Relaxed structures: LaNbO4

One point defect at a time was put into LaNbO4: O vacancy; Nb vacancy; La vacancy. The perfect cell has 24 atoms. Its lattice was held, and the atoms relaxed.

LaNbO4 (started in I41/a), relaxed in WC (SIESTA):
{"group": "C2/c", "cell": {"a": 7.605, "b": 11.45, "c": 5.378, "beta": 135.0}, "sites": [["La", "4e", 0, 0.375, 0.75], ["Nb", "4e", 0, 0.1251, 0.25], ["O", "8f", 0.1687, 0.2137, 0.6595], ["O", "8f", 0.2407, 0.0364, 0.3222]]}

A neutral O vacancy in LaNbO4 (I41/a), 24-atom cell, relaxed in PBEsol (VASP):
23
Lattice="-2.684 2.684 5.7428 2.684 -2.684 5.7428 5.3679 5.3679 0" pbc="T T T"
O 1.338 0.888 1.915
O 3.971 4.511 1.862
Nb 2.649 0.02 2.912
Nb 2.709 5.307 2.98
O 1.752 -1.316 3.876
O 3.548 1.336 3.9
O 1.763 3.983 3.922
O 3.675 6.637 3.926
O 4.419 4.063 4.634
Nb 5.335 5.387 5.616
Nb 0.016 5.358 5.723
La 2.682 -2.666 5.752
La 2.717 2.665 5.777
O 1.319 -0.754 6.618
O 4.082 0.853 6.732
O 1.316 4.493 6.74
O 4.111 6.27 6.7
O 1.318 1.868 7.657
O 4.093 3.479 7.712
La 2.644 0.028 8.592
La 2.694 5.346 8.596
O 1.772 1.385 10.478
O 3.61 3.97 10.466

A neutral O vacancy in LaNbO4 (I41/a), 24-atom cell, relaxed in WC (SIESTA):
23
Lattice="-2.6889 2.6889 5.7249 2.6889 -2.6889 5.7249 5.3778 5.3778 0" pbc="T T T"
O 3.97 4.499 1.845
O 1.36 0.903 1.891
Nb 2.666 0.016 2.898
Nb 2.724 5.311 2.99
O 1.7 -1.262 3.9
O 3.578 1.334 3.892
O 1.731 4.007 3.942
O 3.715 6.646 3.934
O 4.387 4.085 4.596
Nb 5.353 5.401 5.587
La 2.688 -2.668 5.735
Nb 0.023 5.359 5.69
La 2.728 2.665 5.759
O 1.313 -0.776 6.613
O 4.108 0.858 6.715
O 1.301 4.47 6.736
O 4.132 6.293 6.697
O 1.311 1.836 7.607
O 4.115 3.486 7.688
La 2.662 0.021 8.567
La 2.703 5.36 8.563
O 1.734 1.41 10.408
O 3.647 3.971 10.418

A neutral La vacancy in LaNbO4 (I41/a), 24-atom cell, spin-polarized, relaxed in WC (SIESTA):
23
Lattice="-2.6889 2.6889 5.7249 2.6889 -2.6889 5.7249 5.3778 5.3778 0" pbc="T T T"
Nb 2.689 2.689 0.447
O 1.576 1.249 1.692
O 3.802 4.129 1.692
O 1.726 -0.973 3.746
O 3.651 6.351 3.746
O 3.587 1.407 3.819
O 1.79 3.971 3.819
O 0.883 1.334 4.744
O 4.495 4.043 4.744
La 2.689 2.689 5.706
Nb 0 0 5.769
O 1.18 -0.959 6.83
O 4.198 6.337 6.83
O 3.978 1.076 6.904
O 1.399 4.302 6.904
O 1.3 1.705 7.542
O 4.078 3.673 7.542
Nb 5.313 2.53 8.425
Nb 0.065 2.848 8.425
La 2.561 -0.07 8.631
La 2.817 5.448 8.631
O 1.993 1.705 10.405
O 3.385 3.673 10.405
